Relaxed structures: SrSe

In SrSe, a fraction x of the Sr atoms was replaced by Ca. Every composition used one cell of 8 atoms with 4 of these sites, and the atoms and the lattice relaxed.

SrCa3Se4 (Pm-3m), relaxed in PBEsol (Quantum ESPRESSO):
{"group": "Pm-3m", "cell": {"a": 5.961}, "sites": [["Ca", "3d", 0, 0, 0.5], ["Se", "1a", 0, 0, 0], ["Se", "3c", 0, 0.5, 0.5], ["Sr", "1b", 0.5, 0.5, 0.5]]}
